Relaxed structures: CaB2H8

In CaB2H8, one Ca atom in 4 was replaced by Mg, Y or Sb. All runs used one cell of 44 atoms, in which the atoms and the lattice relaxed.

CaB2H8 (P42/m), relaxed in HSE06:
{"group": "P4_2/m", "cell": {"a": 6.868, "c": 4.359}, "sites": [["B", "4j", 0.1828, 0.2935, 0], ["Ca", "2d", 0, 0.5, 0.5], ["H", "4j", 0.0087, 0.3296, 0], ["H", "4j", 0.1166, 0.8114, 0.5], ["H", "8k", 0.2638, 0.3606, 0.2258]]}

CaB2H8 (P42/m), relaxed in r2SCAN:
{"group": "P4_2/m", "cell": {"a": 6.678, "c": 4.374}, "sites": [["B", "4j", 0.1848, 0.2785, 0], ["Ca", "2d", 0, 0.5, 0.5], ["H", "4j", 0.0116, 0.3339, 0], ["H", "4j", 0.0972, 0.8273, 0.5], ["H", "8k", 0.2741, 0.3389, 0.2258]]}

Mg substituting for Ca in CaB2H8 (P42/m), 1 in 4, relaxed in HSE06:
{"group": "C2/m", "cell": {"a": 13.438, "b": 8.629, "c": 9.496, "beta": 133.02}, "sites": [["B", "4i", 0.1898, 0, 0.6767], ["B", "4i", 0.1961, 0.5, 0.6895], ["B", "8j", 0.0233, 0.2395, 0.8393], ["Ca", "2b", 0, 0.5, 0], ["Ca", "4h", 0, 0.2508, 0.5], ["H", "4i", 0.09, 0, 0.6567], ["H", "4i", 0.1032, 0.5, 0.6868], ["H", "4i", 0.2004, 0, 0.1385], ["H", "4i", 0.2181, 0.5, 0.1496], ["H", "8j", 0.0516, 0.1273, 0.2165], ["H", "8j", 0.0533, 0.3488, 0.2554], ["H", "8j", 0.0983, 0.2161, 0.8126], ["H", "8j", 0.0986, 0.2611, 0.0114], ["H", "8j", 0.1929, 0.386, 0.6113], ["H", "8j", 0.1932, 0.1143, 0.6047], ["Mg", "2a", 0, 0, 0]]}

Mg substituting for Ca in CaB2H8 (P42/m), 1 in 4, relaxed in PBEsol:
{"group": "C2/m", "cell": {"a": 12.95, "b": 8.541, "c": 9.118, "beta": 132.81}, "sites": [["B", "4i", 0.1999, 0, 0.6974], ["B", "4i", 0.2013, 0.5, 0.696], ["B", "8j", 0.0294, 0.2387, 0.8377], ["Ca", "2b", 0, 0.5, 0], ["Ca", "4h", 0, 0.2512, 0.5], ["H", "4i", 0.0867, 0, 0.6522], ["H", "4i", 0.1, 0.5, 0.6834], ["H", "4i", 0.1987, 0, 0.1213], ["H", "4i", 0.2178, 0.5, 0.1201], ["H", "8j", 0.0469, 0.352, 0.2633], ["H", "8j", 0.0506, 0.1247, 0.234], ["H", "8j", 0.0974, 0.2568, 0.0156], ["H", "8j", 0.1187, 0.2184, 0.8293], ["H", "8j", 0.2033, 0.3836, 0.6194], ["H", "8j", 0.2136, 0.1171, 0.6333], ["Mg", "2a", 0, 0, 0]]}

Mg substituting for Ca in CaB2H8 (P42/m), 1 in 4, relaxed in r2SCAN:
{"group": "C2/m", "cell": {"a": 13.04, "b": 8.67, "c": 9.219, "beta": 132.23}, "sites": [["B", "4i", 0.1949, 0, 0.6862], ["B", "4i", 0.1998, 0.5, 0.6924], ["B", "8j", 0.0312, 0.2396, 0.8419], ["Ca", "2b", 0, 0.5, 0], ["Ca", "4h", 0, 0.2511, 0.5], ["H", "4i", 0.0876, 0, 0.6528], ["H", "4i", 0.1018, 0.5, 0.684], ["H", "4i", 0.1993, 0, 0.1314], ["H", "4i", 0.2193, 0.5, 0.1364], ["H", "8j", 0.044, 0.1262, 0.2197], ["H", "8j", 0.0467, 0.3477, 0.2574], ["H", "8j", 0.0995, 0.2605, 0.0149], ["H", "8j", 0.1149, 0.2206, 0.8252], ["H", "8j", 0.1997, 0.3863, 0.6154], ["H", "8j", 0.2041, 0.1142, 0.6184], ["Mg", "2a", 0, 0, 0]]}

Y substituting for Ca in CaB2H8 (P42/m), 1 in 4, spin-polarized, relaxed in HSE06 (doubtful: two programs disagree under PBEsol):
{"group": "C2/m", "cell": {"a": 13.743, "b": 8.62, "c": 9.729, "beta": 134.36}, "sites": [["B", "4i", 0.0037, 0.5, 0.8095], ["B", "4i", 0.011, 0, 0.8149], ["B", "8j", 0.1907, 0.2568, 0.701], ["Ca", "2c", 0, 0, 0.5], ["Ca", "4g", 0, 0.251, 0], ["H", "4i", 0.079, 0, 0.9871], ["H", "4i", 0.081, 0.5, 0.9853], ["H", "4i", 0.0856, 0.5, 0.7948], ["H", "4i", 0.0962, 0, 0.8084], ["H", "8j", 0.062, 0.1142, 0.2644], ["H", "8j", 0.0698, 0.3862, 0.2634], ["H", "8j", 0.0882, 0.2588, 0.6719], ["H", "8j", 0.1932, 0.3664, 0.6235], ["H", "8j", 0.1956, 0.1388, 0.6364], ["H", "8j", 0.2158, 0.2395, 0.1251], ["Y", "2d", 0, 0.5, 0.5]]}

Y substituting for Ca in CaB2H8 (P42/m), 1 in 4, spin-polarized, relaxed in PBEsol (doubtful: two programs disagree under PBEsol):
{"group": "C2/m", "cell": {"a": 13.311, "b": 8.493, "c": 9.416, "beta": 134.95}, "sites": [["B", "4i", 0.0059, 0.5, 0.8057], ["B", "4i", 0.0151, 0, 0.8089], ["B", "8j", 0.1985, 0.2587, 0.7186], ["Ca", "2c", 0, 0, 0.5], ["Ca", "4g", 0, 0.2528, 0], ["H", "4i", 0.0724, 0, 0.983], ["H", "4i", 0.0815, 0.5, 0.9888], ["H", "4i", 0.1007, 0.5, 0.8087], ["H", "4i", 0.1163, 0, 0.828], ["H", "8j", 0.0598, 0.1175, 0.2827], ["H", "8j", 0.0707, 0.3831, 0.277], ["H", "8j", 0.0852, 0.2585, 0.6715], ["H", "8j", 0.2061, 0.3702, 0.6419], ["H", "8j", 0.2118, 0.2335, 0.0982], ["H", "8j", 0.2125, 0.1369, 0.6625], ["Y", "2d", 0, 0.5, 0.5]]}

Y substituting for Ca in CaB2H8 (P42/m), 1 in 4, spin-polarized, relaxed in r2SCAN (doubtful: two programs disagree under PBEsol):
{"group": "C2/m", "cell": {"a": 13.483, "b": 8.649, "c": 9.544, "beta": 134.77}, "sites": [["B", "4i", 0.197, 0.5, 0.7012], ["B", "4i", 0.2017, 0, 0.7157], ["B", "8j", 0.0197, 0.2437, 0.8232], ["Ca", "2b", 0, 0.5, 0], ["Ca", "4h", 0, 0.2516, 0.5], ["H", "4i", 0.0899, 0, 0.665], ["H", "4i", 0.0932, 0.5, 0.6731], ["H", "4i", 0.2102, 0, 0.1172], ["H", "4i", 0.2134, 0.5, 0.1051], ["H", "8j", 0.0507, 0.3612, 0.2567], ["H", "8j", 0.0611, 0.134, 0.2647], ["H", "8j", 0.0853, 0.2423, 0.9983], ["H", "8j", 0.1086, 0.2398, 0.8213], ["H", "8j", 0.2004, 0.3862, 0.6294], ["H", "8j", 0.2145, 0.1143, 0.6544], ["Y", "2a", 0, 0, 0]]}
